Relaxed structures: GeBiSbTe4

Biaxial strain was applied to GeBiSbTe4 in the (001) plane. Positive strain is tensile. Indices refer to the conventional cell of the ordered crystal (C2/m). The atoms and the rest of the lattice relaxed, so that the only stress is the imposed one.

GeBiSbTe4 (C2/m), -0.8% biaxial strain in the (001) plane, relaxed in PBEsol (VASP):
{"group": "C2/m", "cell": {"a": 26.227, "b": 4.227, "c": 7.467, "beta": 95.98}, "sites": [["Bi", "4i", 0.2093, 0.5, 0.5796], ["Ge", "2a", 0, 0, 0], ["Ge", "2d", 0, 0.5, 0.5], ["Sb", "4i", 0.2092, 0, 0.0655], ["Te", "4i", 0.0596, 0.5, 0.8533], ["Te", "4i", 0.0618, 0, 0.3522], ["Te", "4i", 0.1384, 0, 0.7153], ["Te", "4i", 0.1436, 0.5, 0.2101]]}

GeBiSbTe4 (C2/m), -1.6% biaxial strain in the (001) plane, relaxed in PBEsol (VASP):
{"group": "C2/m", "cell": {"a": 26.01, "b": 4.193, "c": 7.561, "beta": 96.52}, "sites": [["Bi", "4i", 0.2097, 0.5, 0.5813], ["Ge", "2a", 0, 0, 0], ["Ge", "2d", 0, 0.5, 0.5], ["Sb", "4i", 0.2096, 0, 0.0675], ["Te", "4i", 0.0596, 0.5, 0.8527], ["Te", "4i", 0.0618, 0, 0.3515], ["Te", "4i", 0.1385, 0, 0.7148], ["Te", "4i", 0.1437, 0.5, 0.21]]}

GeBiSbTe4 (C2/m), -2.4% biaxial strain in the (001) plane, relaxed in PBEsol (VASP):
{"group": "C2/m", "cell": {"a": 25.797, "b": 4.159, "c": 7.668, "beta": 97.12}, "sites": [["Bi", "4i", 0.2099, 0.5, 0.5825], ["Ge", "2a", 0, 0, 0], ["Ge", "2d", 0, 0.5, 0.5], ["Sb", "4i", 0.21, 0, 0.0696], ["Te", "4i", 0.0595, 0.5, 0.852], ["Te", "4i", 0.0618, 0, 0.3508], ["Te", "4i", 0.1385, 0, 0.7149], ["Te", "4i", 0.1437, 0.5, 0.2095]]}

GeBiSbTe4 (C2/m), -2.4% biaxial strain in the (001) plane, other dimensions held, relaxed in PBEsol (VASP):
{"group": "C2/m", "cell": {"a": 25.804, "b": 4.159, "c": 7.39, "beta": 95.34}, "sites": [["Bi", "4i", 0.2102, 0.5, 0.581], ["Ge", "2a", 0, 0, 0], ["Ge", "2d", 0, 0.5, 0.5], ["Sb", "4i", 0.2102, 0, 0.0658], ["Te", "4i", 0.0595, 0.5, 0.8526], ["Te", "4i", 0.0617, 0, 0.3507], ["Te", "4i", 0.138, 0, 0.7153], ["Te", "4i", 0.1431, 0.5, 0.2108]]}
